Relaxed structures: Ga2CS

In Ga2CS, every Ga atom was replaced by Al, Sc or In. Each began in the structure of Ga2CS, and the atoms and the lattice relaxed within its symmetry.

In2CS (R3m), relaxed in LDA (GPAW) (doubtful):
{"group": "R3m", "cell": {"a": 3.75, "c": 19.552}, "sites": [["C", "3a", 0, 0, 0.3721], ["In", "3a", 0, 0, 0.0176], ["In", "3a", 0, 0, 0.4807], ["S", "3a", 0, 0, 0.8796]]}

Sc2CS (R3m), held on the lattice of Ga2CS, relaxed in LDA (GPAW) (doubtful):
{"group": "R3m", "cell": {"a": 3.472, "c": 18.153}, "sites": [["C", "3a", 0, 0, 0.6254], ["S", "3a", 0, 0, 0.1186], ["Sc", "3a", 0, 0, 0.5176], ["Sc", "3a", 0, 0, 0.9884]]}
